Relaxed structures: CoIr2NiSi4

Biaxial strain was applied to CoIr2NiSi4 in the (001) plane. Positive strain is tensile. Indices refer to the conventional cell of the ordered crystal (Pm). The atoms and the rest of the lattice relaxed, so that the only stress is the imposed one.

CoIr2NiSi4 (Pm), -0.5% biaxial strain in the (001) plane, relaxed in PBE (VASP):
{"group": "Pm", "cell": {"a": 5.279, "b": 3.307, "c": 6.113, "beta": 90.09}, "sites": [["Co", "1b", 0.4947, 0.5, 0.7058], ["Ir", "1a", 0.0018, 0, 0.2022], ["Ir", "1b", 0.9964, 0.5, 0.7975], ["Ni", "1a", 0.5045, 0, 0.2992], ["Si", "1a", 0.1944, 0, 0.5692], ["Si", "1a", 0.6743, 0, 0.9201], ["Si", "1b", 0.325, 0.5, 0.0701], ["Si", "1b", 0.8089, 0.5, 0.436]]}

CoIr2NiSi4 (Pm), -1% biaxial strain in the (001) plane, relaxed in PBE (VASP):
{"group": "Pm", "cell": {"a": 5.252, "b": 3.291, "c": 6.141, "beta": 90.14}, "sites": [["Co", "1b", 0.4947, 0.5, 0.7061], ["Ir", "1a", 0.0016, 0, 0.2027], ["Ir", "1b", 0.9966, 0.5, 0.7971], ["Ni", "1a", 0.5044, 0, 0.2987], ["Si", "1a", 0.1951, 0, 0.5684], ["Si", "1a", 0.6742, 0, 0.9206], ["Si", "1b", 0.325, 0.5, 0.0694], ["Si", "1b", 0.8084, 0.5, 0.4369]]}

CoIr2NiSi4 (Pm), -1.5% biaxial strain in the (001) plane, relaxed in PBE (VASP):
{"group": "Pm", "cell": {"a": 5.226, "b": 3.274, "c": 6.169, "beta": 90.19}, "sites": [["Co", "1b", 0.4947, 0.5, 0.7063], ["Ir", "1a", 0.0014, 0, 0.2032], ["Ir", "1b", 0.9967, 0.5, 0.7968], ["Ni", "1a", 0.5043, 0, 0.2982], ["Si", "1a", 0.1957, 0, 0.5677], ["Si", "1a", 0.6742, 0, 0.9213], ["Si", "1b", 0.3251, 0.5, 0.0688], ["Si", "1b", 0.8079, 0.5, 0.4378]]}

CoIr2NiSi4 (Pm), -1.5% biaxial strain in the (001) plane, other dimensions held, relaxed in PBE (VASP):
{"group": "Pm", "cell": {"a": 5.226, "b": 3.274, "c": 6.086, "beta": 90.05}, "sites": [["Co", "1b", 0.4938, 0.5, 0.7046], ["Ir", "1a", 0.0024, 0, 0.2018], ["Ir", "1b", 0.9958, 0.5, 0.7982], ["Ni", "1a", 0.5054, 0, 0.2998], ["Si", "1a", 0.195, 0, 0.5684], ["Si", "1a", 0.6725, 0, 0.9203], ["Si", "1b", 0.3267, 0.5, 0.0701], ["Si", "1b", 0.8084, 0.5, 0.4368]]}
